Relaxed structures: YSc3InN5

In YSc3InN5, every In atom was replaced by Al or Ga. Each began in the structure of YSc3InN5, and the atoms and the lattice relaxed within its symmetry.

YSc3GaN5 (Cm), held on the lattice of YSc3InN5, relaxed in PBEsol (VASP):
{"group": "Cm", "cell": {"a": 10.777, "b": 3.256, "c": 7.929, "beta": 119.51}, "sites": [["Ga", "2a", 0.4134, 0, 0.6216], ["N", "2a", 0.0047, 0, 0.5103], ["N", "2a", 0.0948, 0.5, 0.8879], ["N", "2a", 0.1847, 0, 0.2935], ["N", "2a", 0.3021, 0.5, 0.6949], ["N", "2a", 0.3991, 0, 0.0883], ["Sc", "2a", 0.1052, 0.5, 0.4059], ["Sc", "2a", 0.2002, 0, 0.7959], ["Sc", "2a", 0.4957, 0.5, 0.9947], ["Y", "2a", 0.3001, 0.5, 0.2069]]}
